Relaxed structures: Pt5GaAs

In Pt5GaAs, one As atom in 4 was replaced by Ge or Sn. All runs used one cell of 28 atoms, in which the atoms and the lattice relaxed.

Pt5GaAs (P4/mmm), relaxed in HSE06:
{"group": "P4/mmm", "cell": {"a": 3.956, "c": 6.978}, "sites": [["As", "1b", 0, 0, 0.5], ["Ga", "1c", 0.5, 0.5, 0], ["Pt", "1a", 0, 0, 0], ["Pt", "4i", 0, 0.5, 0.2783]]}

Ge substituting for As in Pt5GaAs (P4/mmm), 1 in 4, relaxed in r2SCAN:
{"group": "I4/mmm", "cell": {"a": 7.899, "c": 14.091}, "sites": [["As", "2b", 0, 0, 0.5], ["As", "4c", 0, 0.5, 0], ["Ga", "8f", 0.25, 0.25, 0.25], ["Ge", "2a", 0, 0, 0], ["Pt", "4d", 0, 0.5, 0.25], ["Pt", "4e", 0, 0, 0.2492], ["Pt", "16n", 0, 0.2496, 0.3879], ["Pt", "16n", 0, 0.2502, 0.1113]]}

Ge substituting for As in Pt5GaAs (P4/mmm), 1 in 4, relaxed in PBEsol:
{"group": "I4/mmm", "cell": {"a": 7.868, "c": 14.012}, "sites": [["As", "2b", 0, 0, 0.5], ["As", "4c", 0, 0.5, 0], ["Ga", "8f", 0.25, 0.25, 0.25], ["Ge", "2a", 0, 0, 0], ["Pt", "4d", 0, 0.5, 0.25], ["Pt", "4e", 0, 0, 0.2494], ["Pt", "16n", 0, 0.2497, 0.3882], ["Pt", "16n", 0, 0.2503, 0.1114]]}

Ge substituting for As in Pt5GaAs (P4/mmm), 1 in 4, relaxed in HSE06:
{"group": "I4/mmm", "cell": {"a": 7.89, "c": 14.012}, "sites": [["As", "2b", 0, 0, 0.5], ["As", "4c", 0, 0.5, 0], ["Ga", "8f", 0.25, 0.25, 0.25], ["Ge", "2a", 0, 0, 0], ["Pt", "4d", 0, 0.5, 0.25], ["Pt", "4e", 0, 0, 0.2494], ["Pt", "16n", 0, 0.2496, 0.3894], ["Pt", "16n", 0, 0.2505, 0.1104]]}

Sn substituting for As in Pt5GaAs (P4/mmm), 1 in 4, relaxed in r2SCAN:
{"group": "I4/mmm", "cell": {"a": 7.905, "c": 14.358}, "sites": [["As", "2b", 0, 0, 0.5], ["As", "4c", 0, 0.5, 0], ["Ga", "8f", 0.25, 0.25, 0.25], ["Pt", "4d", 0, 0.5, 0.25], ["Pt", "4e", 0, 0, 0.253], ["Pt", "16n", 0, 0.2498, 0.3894], ["Pt", "16n", 0, 0.2535, 0.1193], ["Sn", "2a", 0, 0, 0]]}

Sn substituting for As in Pt5GaAs (P4/mmm), 1 in 4, relaxed in PBEsol:
{"group": "I4/mmm", "cell": {"a": 7.868, "c": 14.29}, "sites": [["As", "2b", 0, 0, 0.5], ["As", "4c", 0, 0.5, 0], ["Ga", "8f", 0.25, 0.25, 0.25], ["Pt", "4d", 0, 0.5, 0.25], ["Pt", "4e", 0, 0, 0.2532], ["Pt", "16n", 0, 0.2499, 0.3896], ["Pt", "16n", 0, 0.2535, 0.1193], ["Sn", "2a", 0, 0, 0]]}

Sn substituting for As in Pt5GaAs (P4/mmm), 1 in 4, relaxed in r2SCAN+D3(BJ)-ATM:
{"group": "I4/mmm", "cell": {"a": 7.887, "c": 14.319}, "sites": [["As", "2b", 0, 0, 0.5], ["As", "4c", 0, 0.5, 0], ["Ga", "8f", 0.25, 0.25, 0.25], ["Pt", "4d", 0, 0.5, 0.25], ["Pt", "4e", 0, 0, 0.2529], ["Pt", "16n", 0, 0.2498, 0.3894], ["Pt", "16n", 0, 0.2536, 0.119], ["Sn", "2a", 0, 0, 0]]}

Sn substituting for As in Pt5GaAs (P4/mmm), 1 in 4, relaxed in HSE06:
{"group": "I4/mmm", "cell": {"a": 7.91, "c": 14.213}, "sites": [["As", "2b", 0, 0, 0.5], ["As", "4c", 0, 0.5, 0], ["Ga", "8f", 0.25, 0.25, 0.25], ["Pt", "4d", 0, 0.5, 0.25], ["Pt", "4e", 0, 0, 0.2522], ["Pt", "16n", 0, 0.2495, 0.3907], ["Pt", "16n", 0, 0.2545, 0.1174], ["Sn", "2a", 0, 0, 0]]}
